Relaxed structures: SiGe

In SiGe, a fraction x of the Ge atoms was replaced by C. Every composition used one cell of 8 atoms with 4 of these sites, and the atoms and the lattice relaxed.

SiGe (C2/m), relaxed in HSE06 (our DFT code):
{"group": "C2/m", "cell": {"a": 13.02, "b": 3.929, "c": 6.797, "beta": 99.99}, "sites": [["Ge", "4i", 0.0957, 0.5, 0.5349], ["Ge", "4i", 0.1572, 0.5, 0.2127], ["Si", "4i", 0.0919, 0, 0.0277], ["Si", "4i", 0.1553, 0, 0.7241]]}

SiGe (C2/m), relaxed in LDA (CP2K):
{"group": "C2/m", "cell": {"a": 12.856, "b": 3.88, "c": 6.711, "beta": 100.01}, "sites": [["Ge", "4i", 0.0954, 0.5, 0.5344], ["Ge", "4i", 0.1571, 0.5, 0.2134], ["Si", "4i", 0.0921, 0, 0.0281], ["Si", "4i", 0.1554, 0, 0.7233]]}

Si4Ge3C (Cm), relaxed in r2SCAN (our DFT code):
{"group": "Cm", "cell": {"a": 12.312, "b": 3.708, "c": 6.482, "beta": 100.11}, "sites": [["C", "2a", 0.1575, 0.5, 0.2129], ["Ge", "2a", 0.1001, 0.5, 0.4959], ["Ge", "2a", 0.3532, 0, 0.7884], ["Ge", "2a", 0.3993, 0, 0.4487], ["Si", "2a", 0.1053, 0, 0.0691], ["Si", "2a", 0.1574, 0, 0.723], ["Si", "2a", 0.3152, 0.5, 0.2683], ["Si", "2a", 0.4119, 0.5, 0.9937]]}

Si4Ge3C (Cm), relaxed in PBEsol (our DFT code):
{"group": "Cm", "cell": {"a": 12.303, "b": 3.696, "c": 6.465, "beta": 100.18}, "sites": [["C", "2a", 0.1566, 0.5, 0.2113], ["Ge", "2a", 0.1004, 0.5, 0.4942], ["Ge", "2a", 0.3534, 0, 0.7882], ["Ge", "2a", 0.3996, 0, 0.4476], ["Si", "2a", 0.1061, 0, 0.0717], ["Si", "2a", 0.1572, 0, 0.7243], ["Si", "2a", 0.3139, 0.5, 0.267], ["Si", "2a", 0.4127, 0.5, 0.9958]]}

Si4Ge3C (Cm), relaxed in HSE06 (our DFT code):
{"group": "Cm", "cell": {"a": 12.31, "b": 3.703, "c": 6.478, "beta": 100.08}, "sites": [["C", "2a", 0.1572, 0.5, 0.2124], ["Ge", "2a", 0.1004, 0.5, 0.4947], ["Ge", "2a", 0.3535, 0, 0.789], ["Ge", "2a", 0.3993, 0, 0.4485], ["Si", "2a", 0.1053, 0, 0.0694], ["Si", "2a", 0.1576, 0, 0.7229], ["Si", "2a", 0.3147, 0.5, 0.2684], ["Si", "2a", 0.412, 0.5, 0.9947]]}

Si2GeC (C2/m), relaxed in r2SCAN (our DFT code):
{"group": "C2/m", "cell": {"a": 11.799, "b": 3.443, "c": 6.147, "beta": 100.55}, "sites": [["C", "4i", 0.1486, 0.5, 0.2086], ["Ge", "4i", 0.1032, 0.5, 0.508], ["Si", "4i", 0.1012, 0, 0.0553], ["Si", "4i", 0.1866, 0, 0.7372]]}

Si2GeC (C2/m), relaxed in PBEsol (our DFT code):
{"group": "C2/m", "cell": {"a": 11.81, "b": 3.404, "c": 6.158, "beta": 100.7}, "sites": [["C", "4i", 0.1478, 0.5, 0.2083], ["Ge", "4i", 0.1028, 0.5, 0.5059], ["Si", "4i", 0.101, 0, 0.0558], ["Si", "4i", 0.1879, 0, 0.7406]]}

Si2GeC (C2/m), relaxed in HSE06 (our DFT code):
{"group": "C2/m", "cell": {"a": 11.773, "b": 3.445, "c": 6.137, "beta": 100.47}, "sites": [["C", "4i", 0.1482, 0.5, 0.2084], ["Ge", "4i", 0.1037, 0.5, 0.508], ["Si", "4i", 0.1015, 0, 0.0558], ["Si", "4i", 0.1871, 0, 0.7368]]}

Si2GeC (C2/m), relaxed in LDA (CP2K):
{"group": "C2/m", "cell": {"a": 11.687, "b": 3.381, "c": 6.093, "beta": 100.69}, "sites": [["C", "4i", 0.1483, 0.5, 0.2097], ["Ge", "4i", 0.1026, 0.5, 0.5067], ["Si", "4i", 0.1011, 0, 0.0559], ["Si", "4i", 0.187, 0, 0.7389]]}

Si4GeC3 (Cm), relaxed in r2SCAN (our DFT code):
{"group": "Cm", "cell": {"a": 11.153, "b": 3.205, "c": 5.872, "beta": 100.61}, "sites": [["C", "2a", 0.1105, 0.5, 0.5195], ["C", "2a", 0.1452, 0.5, 0.2648], ["C", "2a", 0.3441, 0, 0.7636], ["Ge", "2a", 0.4261, 0, 0.491], ["Si", "2a", 0.0989, 0, 0.0734], ["Si", "2a", 0.1702, 0, 0.697], ["Si", "2a", 0.3154, 0.5, 0.2612], ["Si", "2a", 0.3895, 0.5, 0.9295]]}

Si4GeC3 (Cm), relaxed in PBEsol (our DFT code):
{"group": "Cm", "cell": {"a": 11.179, "b": 3.125, "c": 5.917, "beta": 100.35}, "sites": [["C", "2a", 0.1111, 0.5, 0.5181], ["C", "2a", 0.1438, 0.5, 0.2704], ["C", "2a", 0.3436, 0, 0.761], ["Ge", "2a", 0.429, 0, 0.4971], ["Si", "2a", 0.1005, 0, 0.0731], ["Si", "2a", 0.1703, 0, 0.6999], ["Si", "2a", 0.3108, 0.5, 0.2519], ["Si", "2a", 0.3909, 0.5, 0.9285]]}

Si4GeC3 (Cm), relaxed in HSE06 (our DFT code):
{"group": "Cm", "cell": {"a": 11.141, "b": 3.192, "c": 5.855, "beta": 100.62}, "sites": [["C", "2a", 0.1106, 0.5, 0.5191], ["C", "2a", 0.1449, 0.5, 0.2661], ["C", "2a", 0.3443, 0, 0.7627], ["Ge", "2a", 0.4269, 0, 0.4915], ["Si", "2a", 0.0989, 0, 0.0745], ["Si", "2a", 0.1706, 0, 0.697], ["Si", "2a", 0.3145, 0.5, 0.2604], ["Si", "2a", 0.3892, 0.5, 0.9288]]}
